Fe4CoGa5 (P4/mmm)

Fe4CoGa5 was modelled from Fe4CoAl5 (P4/mmm) by replacing Al by Ga.

The geometry is from PBEsol (VASP, 450 eV cutoff) under symmetry constraints. Values from the machine-learned potential SevenNet-l3i5 follow a separate relaxation.

Computing times, on virtual CPUs of a shared Intel Xeon server
Method | k-points | One run
PBEsol (VASP) | 12×12×3 | not given
SevenNet-l3i5 | n/a | 1.2 s on 1 CPU
PBEsol+DMFT (w2dynamics) | 12×12×2 | 12 min on 8 CPUs
One run is the wall time to compute the 10-atom cell from scratch, at fixed geometry with those k-points, plus any analysis of its bands, orbitals and charges, which differs between methods. DMFT's k-points and times are for primitive cells, which can have fewer atoms, and one run covers its bands and all the iterations of its loop.

In a related crystal, the magnetocrystalline anisotropy (positive for an easy axis) still moved with levels on about a quarter more k-points along each axis than its usual fine mesh. The anisotropy is the energy with the spins across an axis, as a mean over such directions, less that with them along it. Here that axis is the crystal's main axis of symmetry. It is the spin-orbit part alone, with no dipolar or shape energy, for a perfectly ordered crystal at 0 K, from the magnetic force theorem on a finer k-mesh than the one listed (in the first method, 23×23×5). In tests on 17 metals, PBEsol gave the measured sign for 16, but came within a factor of two for only 10. The spins were started parallel, and another order may lie lower.

The crystal is tetragonal (P4/mmm). Its primitive cell in POSCAR format:
Fe4CoGa5
1.0
2.8515 0 0
0 2.8515 0
0 0 14.2481
Ga Fe Co
5 4 1
Direct
0.5 0.5 0.5
0.5 0.5 0.1
0.5 0.5 0.9
0.5 0.5 0.2994
0.5 0.5 0.7006
0 0 0.1998
0 0 0.8002
0 0 0.3999
0 0 0.6001
0 0 0

Method | Formation energy (eV/atom) | Spin moment per atom (μB) | Volume per atom (Å³) | Magnetocrystalline anisotropy (positive for an easy axis), in meV/atom
PBEsol | −0.186 | 0.24 | 11.59 | −0.006
SevenNet-l3i5 | −0.180 | n/a | 12.27 | n/a

It has no band gap in PBEsol, and the states at the Fermi level are mainly Fe d. Dynamical mean-field theory (PBEsol+DMFT in w2dynamics; U = 7.3 eV and J = 0.88 eV on Co d; U = 6.6 eV and J = 0.82 eV on Fe d) describes the paramagnet at 600 K. Such results depend on U and J. The paramagnet is a Fermi liquid. It has a mass enhancement of 1.8 and unscreened d moments of up to 0.7 μB.

At 0 K, SevenNet-l3i5 finds it unstable, with imaginary vibration in a supercell of 40 atoms (down to 28i cm⁻¹).